Si3CSn2 (P3m1)

The starting structure is that of Si (Fd-3m), with 1/3 of the Si replaced by Sn and 1/6 of the Si replaced by C in one ordered arrangement.

The geometry is from PBEsol (GPAW, 550 eV cutoff) under symmetry constraints.

Computing times, on virtual CPUs of a shared server
Method | k-points | One run
PBEsol (GPAW) | 11×11×4 | 2.2 min on 2 CPUs
r2SCAN+rVV10 (VASP) | 11×11×4 | not given
One run is the wall time to compute the 6-atom cell from scratch, at fixed geometry with those k-points, plus any analysis of its bands, orbitals and charges, which differs between methods.

A machine-learned potential finds that this structure, once disturbed, distorts and gains at least 310 meV per atom. The density of states is a broadened average over interpolated bands, and can be 20% or more from the value at the Fermi level itself. The formation energy's elemental references include diamond-cubic C.

Property | PBEsol
Formation energy (eV/atom) | 0.611
Volume per atom (Å³) | 20.91
Density of states at E_F (states/eV per atom) | 0.32

It has no band gap in PBEsol. The machine-learned potential MACE-MPA-0 has no result, as its cell changes shape by over a third as it relaxes.

In PBEsol it is unstable against its elements.

The crystal is trigonal (P3m1). Its primitive cell in extended XYZ format, in Å:
6
Lattice="3.848 0 0 -1.924 3.3325 0 0 0 9.7842" pbc="T T T"
C 0 0 4.939
Si 0 0 6.822
Si 1.924 1.111 4.49
Si 0 2.222 0.759
Sn 0 2.222 7.996
Sn 1.924 1.111 1.9